Relaxed structures: Nb2W2S5Se3

One point defect at a time was put into Nb2W2S5Se3: S vacancy (site 5 of 5); Se vacancy (site 1 of 3); S-on-W antisite (next to 3 S and 3 Se). The perfect cell has 36 atoms. Its lattice was held, and the atoms relaxed.

Nb2W2S5Se3 (P3m1), relaxed in PBE+D3(BJ) (VASP):
{"group": "P3m1", "cell": {"a": 3.268, "c": 24.545}, "sites": [["Nb", "1c", "2/3", "1/3", 0.3835], ["Nb", "1c", "2/3", "1/3", 0.8677], ["S", "1b", "1/3", "2/3", 0.4466], ["S", "1b", "1/3", "2/3", 0.8045], ["S", "1c", "2/3", "1/3", 0.0588], ["S", "1c", "2/3", "1/3", 0.5632], ["S", "1c", "2/3", "1/3", 0.6882], ["Se", "1b", "1/3", "2/3", 0.3118], ["Se", "1b", "1/3", "2/3", 0.9394], ["Se", "1c", "2/3", "1/3", 0.19], ["W", "1b", "1/3", "2/3", 0.1205], ["W", "1b", "1/3", "2/3", 0.6257]]}

A neutral S vacancy (site 5 of 5) in Nb2W2S5Se3 (P3m1), 36-atom cell, relaxed in PBE+D3(BJ) (VASP):
{"group": "P31m", "cell": {"a": 5.661, "c": 24.545}, "sites": [["Nb", "1a", 0, 0, 0.1313], ["Nb", "1a", 0, 0, 0.6168], ["Nb", "2b", "1/3", "2/3", 0.1312], ["Nb", "2b", "1/3", "2/3", 0.6171], ["S", "1a", 0, 0, 0.3115], ["S", "1a", 0, 0, 0.4365], ["S", "2b", "1/3", "2/3", 0.3115], ["S", "2b", "1/3", "2/3", 0.4365], ["S", "2b", "1/3", "2/3", 0.9417], ["S", "3c", 0, 0.3334, 0.1944], ["S", "3c", 0, 0.3336, 0.5538], ["Se", "1a", 0, 0, 0.8123], ["Se", "2b", "1/3", "2/3", 0.8112], ["Se", "3c", 0, 0.3328, 0.0594], ["Se", "3c", 0, 0.3328, 0.6886], ["W", "3c", 0, 0.3307, 0.8805], ["W", "3c", 0, 0.3333, 0.374]]}

A neutral Se vacancy (site 1 of 3) in Nb2W2S5Se3 (P3m1), 36-atom cell, relaxed in PBE+D3(BJ) (VASP):
{"group": "P31m", "cell": {"a": 5.661, "c": 24.545}, "sites": [["Nb", "3c", 0, 0.6352, 0.1335], ["Nb", "3c", 0, 0.6667, 0.6169], ["S", "1a", 0, 0, 0.1793], ["S", "1a", 0, 0, 0.5538], ["S", "2b", "1/3", "2/3", 0.1991], ["S", "2b", "1/3", "2/3", 0.5538], ["S", "3c", 0, 0.6667, 0.4376], ["S", "3c", 0, 0.6668, 0.941], ["S", "3c", 0, 0.6669, 0.3126], ["Se", "1a", 0, 0, 0.6885], ["Se", "2b", "1/3", "2/3", 0.0593], ["Se", "2b", "1/3", "2/3", 0.6885], ["Se", "3c", 0, 0.6667, 0.8098], ["W", "1a", 0, 0, 0.3751], ["W", "1a", 0, 0, 0.8792], ["W", "2b", "1/3", "2/3", 0.3751], ["W", "2b", "1/3", "2/3", 0.8792]]}

A neutral S-on-W antisite (next to 3 S and 3 Se) in Nb2W2S5Se3 (P3m1), 36-atom cell, relaxed in PBE+D3(BJ) (VASP):
{"group": "P31m", "cell": {"a": 5.661, "c": 24.545}, "sites": [["Nb", "3c", 0, 0.6668, 0.1324], ["Nb", "3c", 0, 0.6673, 0.6165], ["S", "1a", 0, 0, 0.1957], ["S", "1a", 0, 0, 0.5535], ["S", "1a", 0, 0, 0.8503], ["S", "2b", "1/3", "2/3", 0.1956], ["S", "2b", "1/3", "2/3", 0.5536], ["S", "3c", 0, 0.6519, 0.9449], ["S", "3c", 0, 0.6666, 0.3119], ["S", "3c", 0, 0.6667, 0.4369], ["Se", "1a", 0, 0, 0.0609], ["Se", "1a", 0, 0, 0.6889], ["Se", "2b", "1/3", "2/3", 0.0608], ["Se", "2b", "1/3", "2/3", 0.6879], ["Se", "3c", 0, 0.6335, 0.8099], ["W", "1a", 0, 0, 0.3744], ["W", "2b", "1/3", "2/3", 0.3744], ["W", "2b", "1/3", "2/3", 0.8871]]}
